Computed properties of Nb2TaMo5W (Cm)

This crystal was derived from Ti2TaW6 (C2/m) by replacing Ti by Nb, then replacing 83.3% of the W by Mo in an ordered pattern.

The DFT code relaxed the cell in r2SCAN, with the DFT code's soft PAW datasets, plane waves to 500 eV, Gaussian smearing of 0.1 eV. That geometry also served for the hybrid HSE06. A copy was also relaxed with PBEsol.

Computing times, on virtual CPUs of a shared AMD EPYC server
Method | k-points | One run
r2SCAN | 8×8×6 | 2.9 min on 1 CPU
PBEsol | 8×8×6 | 98 s on 1 CPU
r2SCAN+D3(BJ) | 8×8×6 | 2 min on 1 CPU
HSE06 | 8×8×6 | 2.2 min on 8 CPUs
HISS | 8×8×6 | 2.6 min on 8 CPUs
One run is the wall time to compute the 9-atom cell from scratch, at fixed geometry with those k-points, plus any analysis of its bands, orbitals and charges, which differs between methods.

HSE06 tends to make a metal's bands too wide and its moments too large, so a GGA is often nearer to measurement. The density of states is a broadened average over interpolated bands, and can be 20% or more from the value at the Fermi level itself.

The crystal is monoclinic (Cm). Its primitive cell in JSON:
{"lattice_angstrom": [[6.5855, -2.2527, -0.0074], [6.5855, 2.2527, -0.0074], [-1.8999, 0.0, 4.961]], "species": ["Nb", "Nb", "Ta", "W", "Mo", "Mo", "Mo", "Mo", "Mo"], "fractional": [[0.1135, 0.1135, 0.5623], [0.8862, 0.8862, 0.4356], [0.9997, 0.9997, 0.9993], [0.224, 0.224, 0.1183], [0.7765, 0.7765, 0.8831], [0.3335, 0.3335, 0.6723], [0.6662, 0.6662, 0.3277], [0.4442, 0.4442, 0.2237], [0.5562, 0.5562, 0.7777]]}

Formation energy (eV/atom): r2SCAN gives −0.103, PBEsol gives −0.101
Volume per atom (Å³): r2SCAN gives 16.35, PBEsol gives 16.01
Density of states within 0.4 eV of E_F (states/eV per atom): r2SCAN gives 0.50, HSE06 gives 0.42, PBEsol gives 0.52

It has no band gap in r2SCAN, and the states at the Fermi level are mainly Mo d and Nb d. It has none in HSE06 or HISS either.

At 0 K, the machine-learned potential PET-OMat-S finds no imaginary vibration in a supercell of 72 atoms. Its r2SCAN energy of mixing from Nb2TaW6 and Nb2TaMo6 in the C2/m structure is −4 meV/atom.